Relaxed structures: Hf4TiSe10

One point defect at a time was put into Hf4TiSe10: Se vacancy (site 1 of 5); Se vacancy (site 5 of 5). The perfect cell has 45 atoms. Its lattice was held, and the atoms relaxed.

Hf4TiSe10 (P-3m1), relaxed in r2SCAN+D3(BJ):
{"group": "P-3m1", "cell": {"a": 3.716, "c": 30.825}, "sites": [["Hf", "2c", 0, 0, 0.1011], ["Hf", "2c", 0, 0, 0.3033], ["Se", "2d", "1/3", "2/3", 0.0501], ["Se", "2d", "1/3", "2/3", 0.2523], ["Se", "2d", "1/3", "2/3", 0.4531], ["Se", "2d", "1/3", "2/3", 0.6457], ["Se", "2d", "1/3", "2/3", 0.8479], ["Ti", "1b", 0, 0, 0.5]]}

Hf4TiSe10 (P-3m1), relaxed in rVV10:
{"group": "P-3m1", "cell": {"a": 3.759, "c": 30.812}, "sites": [["Hf", "2c", 0, 0, 0.1011], ["Hf", "2c", 0, 0, 0.3031], ["Se", "2d", "1/3", "2/3", 0.049], ["Se", "2d", "1/3", "2/3", 0.2511], ["Se", "2d", "1/3", "2/3", 0.4521], ["Se", "2d", "1/3", "2/3", 0.6448], ["Se", "2d", "1/3", "2/3", 0.8469], ["Ti", "1b", 0, 0, 0.5]]}

A neutral Se vacancy (site 1 of 5) in Hf4TiSe10 (P-3m1), 45-atom cell, relaxed in r2SCAN+D3(BJ):
{"group": "P31m", "cell": {"a": 6.436, "c": 30.825}, "sites": [["Hf", "3c", 0, 0.6176, 0.0983], ["Hf", "3c", 0, 0.6663, 0.8989], ["Hf", "3c", 0, 0.6665, 0.3035], ["Hf", "3c", 0, 0.6667, 0.6968], ["Se", "1a", 0, 0, 0.3543], ["Se", "1a", 0, 0, 0.5469], ["Se", "1a", 0, 0, 0.7479], ["Se", "1a", 0, 0, 0.9499], ["Se", "2b", "1/3", "2/3", 0.1537], ["Se", "2b", "1/3", "2/3", 0.3543], ["Se", "2b", "1/3", "2/3", 0.5469], ["Se", "2b", "1/3", "2/3", 0.7479], ["Se", "2b", "1/3", "2/3", 0.9503], ["Se", "3c", 0, 0.3043, 0.0504], ["Se", "3c", 0, 0.3328, 0.2522], ["Se", "3c", 0, 0.3332, 0.8481], ["Se", "3c", 0, 0.3333, 0.453], ["Se", "3c", 0, 0.3333, 0.6459], ["Ti", "3c", 0, "2/3", 0.5]]}

A neutral Se vacancy (site 1 of 5) in Hf4TiSe10 (P-3m1), 45-atom cell, relaxed in rVV10:
{"group": "P31m", "cell": {"a": 6.511, "c": 30.812}, "sites": [["Hf", "3c", 0, 0.617, 0.0985], ["Hf", "3c", 0, 0.6661, 0.8989], ["Hf", "3c", 0, 0.6665, 0.3032], ["Hf", "3c", 0, 0.6667, 0.697], ["Se", "1a", 0, 0, 0.355], ["Se", "1a", 0, 0, 0.5479], ["Se", "1a", 0, 0, 0.7491], ["Se", "1a", 0, 0, 0.9509], ["Se", "2b", "1/3", "2/3", 0.1551], ["Se", "2b", "1/3", "2/3", 0.355], ["Se", "2b", "1/3", "2/3", 0.5479], ["Se", "2b", "1/3", "2/3", 0.7491], ["Se", "2b", "1/3", "2/3", 0.9514], ["Se", "3c", 0, 0.3043, 0.0495], ["Se", "3c", 0, 0.3326, 0.2508], ["Se", "3c", 0, 0.3332, 0.8471], ["Se", "3c", 0, 0.3333, 0.4521], ["Se", "3c", 0, 0.3333, 0.6451], ["Ti", "3c", 0, 0.6667, 0.5001]]}

A neutral Se vacancy (site 5 of 5) in Hf4TiSe10 (P-3m1), 45-atom cell, relaxed in r2SCAN+D3(BJ):
{"group": "P31m", "cell": {"a": 6.436, "c": 30.825}, "sites": [["Hf", "3c", 0, "1/3", 0.3034], ["Hf", "3c", 0, 0.3333, 0.101], ["Hf", "3c", 0, 0.3337, 0.8988], ["Hf", "3c", 0, 0.383, 0.6992], ["Se", "1a", 0, 0, 0.0499], ["Se", "1a", 0, 0, 0.2523], ["Se", "1a", 0, 0, 0.4534], ["Se", "1a", 0, 0, 0.8477], ["Se", "2b", "1/3", "2/3", 0.0499], ["Se", "2b", "1/3", "2/3", 0.2523], ["Se", "2b", "1/3", "2/3", 0.4534], ["Se", "2b", "1/3", "2/3", 0.6438], ["Se", "2b", "1/3", "2/3", 0.8474], ["Se", "3c", 0, 0.6667, 0.1519], ["Se", "3c", 0, 0.6667, 0.3543], ["Se", "3c", 0, 0.6667, 0.9496], ["Se", "3c", 0, 0.6676, 0.5475], ["Se", "3c", 0, 0.6963, 0.7471], ["Ti", "3c", 0, 0.3333, 0.5001]]}

A neutral Se vacancy (site 5 of 5) in Hf4TiSe10 (P-3m1), 45-atom cell, relaxed in rVV10:
{"group": "P31m", "cell": {"a": 6.511, "c": 30.812}, "sites": [["Hf", "3c", 0, "1/3", 0.3032], ["Hf", "3c", 0, 0.3333, 0.101], ["Hf", "3c", 0, 0.3338, 0.8989], ["Hf", "3c", 0, 0.3831, 0.6991], ["Se", "1a", 0, 0, 0.0489], ["Se", "1a", 0, 0, 0.2511], ["Se", "1a", 0, 0, 0.4524], ["Se", "1a", 0, 0, 0.8469], ["Se", "2b", "1/3", "2/3", 0.0489], ["Se", "2b", "1/3", "2/3", 0.2511], ["Se", "2b", "1/3", "2/3", 0.4525], ["Se", "2b", "1/3", "2/3", 0.6427], ["Se", "2b", "1/3", "2/3", 0.8464], ["Se", "3c", 0, 0.6667, 0.153], ["Se", "3c", 0, 0.6667, 0.3552], ["Se", "3c", 0, 0.6668, 0.9507], ["Se", "3c", 0, 0.6679, 0.5484], ["Se", "3c", 0, 0.6958, 0.7482], ["Ti", "3c", 0, 0.3334, 0.5]]}
